Crystal record: Ca2ZnO3 (P21/m)

This crystal was built from Mg2ZnO3 (P21/m; itself made from MgO by substitution) by replacing Mg by Ca.

Method
The geometry is from PBEsol (our DFT code, 420 eV cutoff) under symmetry constraints. Values from the hybrid HSE06 (our DFT code) and the machine-learned potential SevenNet-l3i5 follow a separate relaxation.

Computing times, on virtual CPUs of a shared AMD EPYC server
Method | k-points | One run
PBEsol (our DFT code) | 5×8×3 | 25 s on 1 CPU
r2SCAN (VASP) | 5×8×3 | not given
DD-RSH-CAM (VASP) | 3×5×2 | not given
HSE06 (our DFT code) | 3×5×2 | 50 s on 1 CPU
SevenNet-l3i5 | n/a | under 1 s on 1 CPU
One run is the wall time to compute the 12-atom cell from scratch, at fixed geometry with those k-points, plus any analysis of its bands, orbitals and charges, which differs between methods. One run of DD-RSH-CAM (VASP) leaves out the run for its permittivity. Semilocal runs correct the energies, forces and stresses of HSE06 (our DFT code) for a coarse k-mesh, and a single run's time leaves them out.

A machine-learned potential finds that this structure, once disturbed, distorts and gains at least 20 meV per atom. The HSE06 k-mesh is coarse, which can put its gap about 0.05 eV off.

Structure
{"space_group": "P21/m (No. 11)", "abc_angstrom": [5.655, 3.247, 7.955], "angles": [90, 91.61, 90], "sites": [["O", "2e", 0.078, 0.25, 0.3307], ["O", "2e", 0.4276, 0.25, 0.6789], ["O", "2e", 0.272, 0.75, 0.0122], ["Ca", "2e", 0.0933, 0.25, 0.8384], ["Ca", "2e", 0.2538, 0.75, 0.4952], ["Zn", "2e", 0.4203, 0.25, 0.1603]]}

Properties
Band gap (eV): PBEsol gives 3.03, HSE06 gives 4.67
Formation energy (eV/atom): PBEsol gives −2.440, HSE06 gives −2.417, SevenNet-l3i5 gives −2.366
Volume per atom (Å³): PBEsol gives 12.17, HSE06 gives 12.37, SevenNet-l3i5 gives 12.79
Harmonic-mean electron mass (m_e): PBEsol gives 0.359, HSE06 gives 0.371

In PBEsol the gap is indirect; the valence edge is mainly O p; the conduction edge is mainly Ca s, O s and Zn s. AK13 in the program VASP disagrees on the harmonic-mean electron mass, giving 0.557 m_e. The hybrid DD-RSH-CAM in the program VASP disagrees on the band gap, giving 6.23 eV.

Stability
At 0 K, PBEsol finds almost no stiffness against one strain.